Computed properties of Ag2PbSnS2Se2 (C2)

Ag2PbSnS2Se2 was modelled from Li2PbSnS2Se2 (C2) by replacing Li by Ag.

Structure relaxed by r2SCAN in our DFT code. Also run on that structure: the hybrid HSE06 (our DFT code) and the hybrid DD-r2SCANH+SOC (our DFT code). Relaxed separately: PBEsol (our DFT code).

Computing times, on virtual CPUs of a shared AMD EPYC server
Method | k-points | One run
r2SCAN (our DFT code) | 5×5×5 | 1.8 min on 1 CPU
PBEsol (our DFT code) | 5×5×5 | 62 s on 1 CPU
TPSS (VASP) | 5×5×5 | not given
HSE06 (our DFT code) | 3×3×3 | 84 s on 1 CPU
DD-r2SCANH+SOC (our DFT code) | 3×3×3 | 12 min on 4 CPUs
One run is the wall time to compute the 8-atom cell from scratch, at fixed geometry with those k-points, plus any analysis of its bands, orbitals and charges, which differs between methods. One run of DD-r2SCANH+SOC (our DFT code) leaves out the run for its permittivity.

The formation energy's elemental references include the S8 molecule. DD-r2SCANH is a dielectric-dependent global hybrid on r2SCAN, whose share of exact exchange is 1/ε∞. By the cell's electronic permittivity in r2SCAN, 1/ε∞ is 12.2%.

The crystal is monoclinic, C2 (No. 5), with a = 10.773 Å, b = 7.283 Å, c = 6.939 Å, β = 129.7°. Its sites are Ag 4c (0.1842, 0.975, 0.207); S 4c (0.1549, 0.219, 0.430); Se 4c (0.3201, 0.321, 0.128); Sn 2b (0, 0.034, 1/2); Pb 2a (0, 0.450, 0). Sn has 2 S at 2.42 and 2 Se at 2.53 Å; Pb has 2 S at 2.85 and 2 Se at 3.10 Å.

Property | Method and value
Band gap (eV) | r2SCAN gives 1.05, HSE06 gives 1.54, PBEsol gives 0.49, DD-r2SCANH+SOC gives 1.15
Formation energy (eV/atom) | r2SCAN gives −0.392, PBEsol gives −0.278
Volume per atom (Å³) | r2SCAN gives 26.19, PBEsol gives 24.72
Mean static permittivity | r2SCAN gives 24.4
Bulk modulus (GPa) | PBEsol gives 35
Harmonic-mean electron mass (m_e) | PBEsol gives 0.482
Harmonic-mean hole mass (m_e) | r2SCAN gives 0.59, PBEsol gives 0.57
Mean electronic permittivity | r2SCAN gives 8.18
Shear modulus (GPa) | PBEsol gives 11
Debye temperature from elasticity (K) | PBEsol gives 148

In r2SCAN the gap is indirect; the valence edge is mainly Se p, S p and Ag d.

At 0 K, r2SCAN finds no imaginary vibration at the zone centre.